Relaxed structures: In2Ga2Al3Sb7

One point defect at a time was put into In2Ga2Al3Sb7: Ga-on-In antisite; Sb-on-In antisite. The perfect cell has 28 atoms. Its lattice was held, and the atoms relaxed.

In2Ga2Al3Sb7 (Imm2), relaxed in HSE06:
{"group": "Imm2", "cell": {"a": 4.431, "b": 31.043, "c": 6.256}, "sites": [["Al", "2b", 0, 0.5, 0.0033], ["Al", "4d", 0, 0.3545, 0.9998], ["Ga", "4d", 0, 0.2168, 0.9973], ["In", "4d", 0, 0.0739, 0.0007], ["Sb", "2a", 0, 0, 0.7403], ["Sb", "4d", 0, 0.1482, 0.7412], ["Sb", "4d", 0, 0.2856, 0.741], ["Sb", "4d", 0, 0.4275, 0.7732]]}

In2Ga2Al3Sb7 (Imm2), relaxed in PBEsol:
{"group": "Imm2", "cell": {"a": 4.419, "b": 30.949, "c": 6.227}, "sites": [["Al", "2a", 0, 0, 0.9967], ["Al", "4d", 0, 0.1456, 0], ["Ga", "4d", 0, 0.283, 0.0023], ["In", "4d", 0, 0.4259, 0.9995], ["Sb", "2b", 0, 0.5, 0.2592], ["Sb", "4d", 0, 0.0726, 0.2268], ["Sb", "4d", 0, 0.2145, 0.2601], ["Sb", "4d", 0, 0.3515, 0.2583]]}

A neutral Ga-on-In antisite in In2Ga2Al3Sb7 (Imm2), 28-atom cell, relaxed in HSE06:
28
Lattice="-4.4313 0 -6.256 -4.4313 0 6.256 2.2157 15.5215 3.128" pbc="T T T"
Al -2.218 4.502 -3.125
In -2.216 13.228 -3.125
Sb -4.43 4.562 -1.601
Sb -4.425 8.873 -1.604
In -4.431 2.218 0.004
In -0.001 2.291 0.006
Ga -4.43 6.716 -0.011
Al -4.431 11.042 -0.004
Al -4.432 15.486 0.014
Al 0.001 15.479 0.015
Sb -6.649 6.652 1.516
Sb -2.214 6.694 1.525
Sb -6.648 10.925 1.504
Sb -2.215 15.389 1.538
Sb -2.215 11.054 1.553
Sb -6.652 2.226 1.72
Sb -2.21 2.242 1.723
Al -2.214 4.528 3.133
Ga -6.648 8.798 3.114
Ga -2.215 8.863 3.115
Ga -2.215 13.232 3.133
Sb -4.433 4.604 4.643
Sb -4.438 8.888 4.649
Sb -4.344 13.271 4.746
Sb -0.087 13.272 4.748
Ga -4.432 6.74 6.244
Al -4.431 11.049 6.252
Sb -2.216 15.519 7.754

A neutral Ga-on-In antisite in In2Ga2Al3Sb7 (Imm2), 28-atom cell, relaxed in PBEsol:
28
Lattice="-4.4194 0 -6.227 -4.4194 0 6.227 2.2097 15.4743 3.1135" pbc="T T T"
Al -2.212 4.493 -3.11
In -2.21 13.183 -3.111
Sb -4.418 4.553 -1.588
Sb -4.412 8.841 -1.602
In -4.418 2.21 0.002
In -0.001 2.29 0.004
Ga -4.418 6.7 -0.009
Al -4.418 11.005 -0.003
Al -0.002 11.012 -0.002
Al -4.419 15.438 0.014
Al 0 15.43 0.015
Sb -6.631 6.635 1.503
Sb -2.208 6.681 1.512
Sb -6.63 10.883 1.499
Sb -2.209 15.335 1.534
Sb -2.209 11.018 1.55
Sb -6.635 2.22 1.712
Sb -2.204 2.238 1.716
Al -2.207 4.521 3.119
Ga -6.63 8.764 3.101
Ga -2.209 8.834 3.102
Ga -2.209 13.186 3.119
Sb -4.421 4.601 4.624
Sb -4.427 8.859 4.621
Sb -4.329 13.229 4.721
Sb -0.09 13.229 4.723
Ga -4.421 6.728 6.217
Sb -2.21 15.472 7.721

A neutral Ga-on-In antisite in In2Ga2Al3Sb7 (Imm2), 28-atom cell, relaxed in r2SCAN:
28
Lattice="-4.4346 0 -6.2583 -4.4346 0 6.2583 2.2173 15.5362 3.1292" pbc="T T T"
Al -2.22 4.511 -3.126
In -2.217 13.237 -3.126
Sb -4.433 4.572 -1.599
Sb -4.427 8.879 -1.609
In -4.434 2.22 0.004
In -0.001 2.298 0.006
Ga -4.433 6.726 -0.012
Al -4.435 11.049 -0.004
Al -4.436 15.5 0.015
Al 0.001 15.492 0.015
Sb -6.654 6.661 1.512
Sb -2.215 6.705 1.521
Sb -6.652 10.928 1.505
Sb -2.217 15.397 1.54
Sb -2.217 11.063 1.556
Sb -6.658 2.229 1.725
Sb -2.212 2.246 1.729
Al -2.215 4.538 3.134
Ga -6.652 8.801 3.113
Ga -2.217 8.87 3.115
Ga -2.217 13.24 3.135
Sb -4.436 4.617 4.646
Sb -4.442 8.895 4.646
Sb -4.344 13.282 4.748
Sb -0.09 13.282 4.75
Ga -4.436 6.752 6.245
Al -4.435 11.056 6.255
Sb -2.218 15.534 7.758

A neutral Sb-on-In antisite in In2Ga2Al3Sb7 (Imm2), 28-atom cell, relaxed in HSE06:
28
Lattice="-4.4313 0 -6.256 -4.4313 0 6.256 2.2157 15.5215 3.128" pbc="T T T"
Al -6.648 0.036 -3.076
Al -2.215 0.055 -3.074
Al -2.217 4.539 -3.122
In -2.215 13.224 -3.127
Sb -4.45 8.863 -1.658
Sb -4.433 0.165 -1.619
Sb -4.438 4.652 -1.633
In 0.003 2.309 0.012
In -4.433 2.411 0.041
Ga -4.435 6.76 -0.027
Al -4.447 10.959 -0.016
Sb -2.215 10.728 1.394
Sb -2.217 6.593 1.473
Sb -6.645 6.664 1.499
Sb -6.645 10.912 1.514
Sb -2.21 2.243 1.709
Sb -6.651 2.28 1.72
Al -2.214 4.491 3.12
Ga -2.214 8.693 3.074
Ga -6.647 8.784 3.115
Sb -2.221 13.215 3.122
Sb -4.424 4.596 4.628
Sb -4.411 8.838 4.602
Sb -4.43 0.01 4.652
Sb -4.496 13.287 4.942
Sb 0.059 13.283 4.931
Ga -4.427 6.722 6.23
Al -4.414 10.948 6.239

A neutral Sb-on-In antisite in In2Ga2Al3Sb7 (Imm2), 28-atom cell, relaxed in PBEsol:
28
Lattice="-4.4194 0 -6.227 -4.4194 0 6.227 2.2097 15.4743 3.1135" pbc="T T T"
Al -6.633 0.034 -3.073
Al -2.207 0.053 -3.069
Al -2.211 4.528 -3.105
Sb -4.421 0.157 -1.617
Sb -4.426 4.644 -1.62
Sb -4.432 8.833 -1.649
In 0.004 2.308 0.005
In -4.42 2.403 0.038
Ga -4.422 6.746 -0.02
Al -4.437 10.925 -0.015
Sb -2.209 10.701 1.405
Sb -6.627 6.645 1.487
Sb -2.212 6.585 1.467
Sb -6.627 10.865 1.51
Sb -2.201 2.241 1.699
Sb -6.635 2.276 1.709
Al -2.208 4.484 3.108
Ga -6.628 8.746 3.104
Ga -2.208 8.664 3.078
In -6.627 13.179 3.099
Sb -2.217 13.167 3.103
Sb -4.418 0.012 4.626
Sb -4.413 4.594 4.61
Sb -4.405 8.807 4.583
Sb -4.495 13.24 4.916
Sb 0.068 13.236 4.901
Ga -4.417 6.708 6.209
Al -4.399 10.913 6.213

A neutral Sb-on-In antisite in In2Ga2Al3Sb7 (Imm2), 28-atom cell, relaxed in r2SCAN:
28
Lattice="-4.4346 0 -6.2583 -4.4346 0 6.2583 2.2173 15.5362 3.1292" pbc="T T T"
Al -6.654 0.036 -3.079
Al -2.216 0.055 -3.076
Al -2.218 4.548 -3.124
In -2.217 13.233 -3.129
Sb -4.452 8.869 -1.661
Sb -4.436 0.17 -1.624
Sb -4.441 4.665 -1.634
In 0.003 2.315 0.012
In -4.436 2.419 0.038
Ga -4.437 6.771 -0.028
Al -4.45 10.964 -0.015
Sb -2.217 10.729 1.399
Sb -2.219 6.602 1.471
Sb -6.649 6.673 1.494
Sb -6.65 10.915 1.516
Sb -2.213 2.248 1.713
Sb -6.655 2.284 1.723
Al -2.216 4.5 3.121
Ga -2.216 8.694 3.078
Ga -6.651 8.787 3.115
Sb -2.222 13.223 3.122
Sb -4.428 4.607 4.631
Sb -4.415 8.843 4.601
Sb -4.434 0.01 4.654
Sb -4.503 13.296 4.95
Sb 0.063 13.292 4.939
Ga -4.431 6.732 6.231
Al -4.418 10.954 6.243
